Si2Te2I (P-1)

The starting structure is a calculated one from the Alexandria database (agm005830919).

The geometry is from HSE06+D3 (VASP, 370 eV cutoff) under symmetry constraints. Single-point runs followed with GLLB-SC (GPAW). Values from r2SCAN+D3(BJ) (our DFT code) follow a separate relaxation.

Computing times, on virtual CPUs of a shared AMD EPYC server
Method | k-points | One run
HSE06+D3 (VASP) | 3×3×2 | not given
r2SCAN+D3(BJ) (our DFT code) | 4×4×3 | 92 s on 1 CPU
GLLB-SC (GPAW) | 4×4×3 | not given
mTASK (VASP) | 4×4×3 | not given
SCAN (VASP) | 4×4×3 | not given
HSE12 (VASP) | 2×2×2 | not given
One run is the wall time to compute the 10-atom cell from scratch, at fixed geometry with those k-points, plus any analysis of its bands, orbitals and charges, which differs between methods. Semilocal runs correct the energies, forces and stresses of HSE06+D3 (VASP) for a coarse k-mesh, and a single run's time leaves them out.

Spin-orbit coupling is left out of the properties listed below, though the crystal holds I and Te. The formation energy's elemental references include the I2 molecule. HSE06+D3 (VASP): In tests on layered crystals, this functional mostly had a layer's own lattice within 1%, but put the layers 2 to 3% too far apart. The HSE06+D3 k-mesh is coarse, which can put its gap about 0.05 eV off.

The crystal is triclinic (P-1). Its primitive cell in extended XYZ format, in Å:
10
Lattice="6.8416 -0.0263 0.1557 -3.1564 6.8673 -0.1069 0.137 -2.2569 7.8009" pbc="T T T"
Si -0.517 1.458 0.294
Si 4.339 3.126 7.555
Si 0.692 3.468 0.298
Si 3.13 1.116 7.552
Te 0.432 -0.229 1.894
Te 3.39 4.813 5.956
Te -0.202 2.783 6.452
Te 4.024 1.801 1.397
I 0.574 4.16 2.658
I 3.248 0.424 5.192

Method | Band gap (eV) | Formation energy (eV/atom) | Volume per atom (Å³) | Harmonic-mean electron mass (m_e)
HSE06+D3 | 2.03 | n/a | 36.52 | n/a
r2SCAN+D3(BJ) | 1.53 | −0.209 | 35.63 | 0.848
GLLB-SC | 2.33 | n/a | n/a | n/a

In HSE06+D3 the gap is indirect. rVV10 in our DFT code disagrees on the harmonic-mean electron mass, giving 0.577 m_e. The machine-learned potential PET-OMAD-S+D3(BJ) has no result, as it relaxes the crystal to another structure.

At 0 K, rVV10 in our DFT code finds almost no stiffness against one strain, though rVV10 in the program VASP finds no imaginary vibration at the zone centre.